Relaxed structures: InGaSe2

Sheets with different numbers of (100) layers were taken from layered InGaSe2, stacked as in the bulk. Indices refer to the conventional cell of the ordered crystal (Pmma). Each sheet stands free in vacuum, and its atoms and in-plane lattice relaxed.

InGaSe2 (Pmma), relaxed in rVV10 (our DFT code):
{"group": "Pmma", "cell": {"a": 16.547, "b": 3.98, "c": 6.915}, "sites": [["Ga", "4i", 0.1734, 0, 0.8577], ["In", "4j", 0.166, 0.5, 0.3443], ["Se", "4i", 0.0894, 0, 0.1628], ["Se", "4j", 0.1023, 0.5, 0.7022]]}

InGaSe2 (Pmma), relaxed in r2SCAN+D3(BJ) (our DFT code):
{"group": "Pmma", "cell": {"a": 16.612, "b": 3.888, "c": 6.766}, "sites": [["Ga", "4i", 0.1752, 0, 0.859], ["In", "4j", 0.1678, 0.5, 0.3427], ["Se", "4i", 0.0924, 0, 0.1621], ["Se", "4j", 0.1067, 0.5, 0.7019]]}

A sheet of InGaSe2 (Pmma), 1 layer, relaxed in HSE06+D3 (VASP):
8
Lattice="3.8887 0 0 0 6.7709 0 0 0 18.3186" pbc="T T F"
Se 0 5.674 6.531
Se 1.944 2.023 6.777
In 1.944 4.455 7.788
Ga 0 0.956 7.909
Ga 0 0.956 10.409
In 1.944 4.455 10.53
Se 1.944 2.023 11.542
Se 0 5.674 11.787

A sheet of InGaSe2 (Pmma), 1 layer, relaxed in rVV10 (our DFT code):
8
Lattice="3.9655 0 0 0 6.8992 0 0 0 18.3186" pbc="T T F"
Se 0 5.785 6.484
Se 1.983 2.058 6.725
In 1.983 4.535 7.768
Ga 0 0.979 7.895
Ga 0 0.979 10.424
In 1.983 4.535 10.55
Se 1.983 2.058 11.593
Se 0 5.785 11.835

A sheet of InGaSe2 (Pmma), 1 layer, relaxed in r2SCAN+D3(BJ) (our DFT code):
8
Lattice="3.8844 0 0 0 6.7638 0 0 0 18.3186" pbc="T T F"
Se 0 5.672 6.524
Se 1.942 2.018 6.786
In 1.942 4.455 7.792
Ga 0 0.95 7.917
Ga 0 0.95 10.401
In 1.942 4.455 10.526
Se 1.942 2.018 11.533
Se 0 5.672 11.794

A sheet of InGaSe2 (Pmma), 2 layers, relaxed in HSE06+D3 (VASP):
16
Lattice="3.8898 0 0 0 6.7712 0 0 0 26.6488" pbc="T T F"
Se 0 5.673 6.46
Se 1.945 2.02 6.704
In 1.945 4.452 7.715
Ga 0 0.955 7.838
Ga 0 0.954 10.337
In 1.945 4.451 10.455
Se 1.945 2.022 11.47
Se 0 5.669 11.706
Se 0 1.102 14.943
Se 1.945 4.749 15.179
In 1.945 2.32 16.193
Ga 0 5.817 16.312
Ga 0 5.816 18.811
In 1.945 2.319 18.934
Se 1.945 4.751 19.945
Se 0 1.098 20.188

A sheet of InGaSe2 (Pmma), 2 layers, relaxed in rVV10 (our DFT code):
16
Lattice="3.9727 0 0 0 6.9074 0 0 0 26.6488" pbc="T T F"
Se 0 5.793 6.51
Se 1.986 2.056 6.748
In 1.986 4.537 7.787
Ga 0 0.982 7.919
Ga 0 0.979 10.451
In 1.986 4.532 10.568
Se 1.986 2.06 11.625
Se 0 5.781 11.846
Se 0 1.127 14.803
Se 1.986 4.847 15.023
In 1.986 2.375 16.081
Ga 0 5.928 16.198
Ga 0 5.926 18.73
In 1.986 2.37 18.862
Se 1.986 4.851 19.901
Se 0 1.115 20.138

A sheet of InGaSe2 (Pmma), 2 layers, relaxed in r2SCAN+D3(BJ) (our DFT code):
16
Lattice="3.886 0 0 0 6.7643 0 0 0 26.6488" pbc="T T F"
Se 0 5.674 6.537
Se 1.943 2.016 6.793
In 1.943 4.452 7.799
Ga 0 0.953 7.928
Ga 0 0.951 10.413
In 1.943 4.449 10.531
Se 1.943 2.018 11.548
Se 0 5.666 11.791
Se 0 1.098 14.858
Se 1.943 4.746 15.101
In 1.943 2.315 16.118
Ga 0 5.813 16.236
Ga 0 5.812 18.721
In 1.943 2.312 18.85
Se 1.943 4.748 19.856
Se 0 1.09 20.112
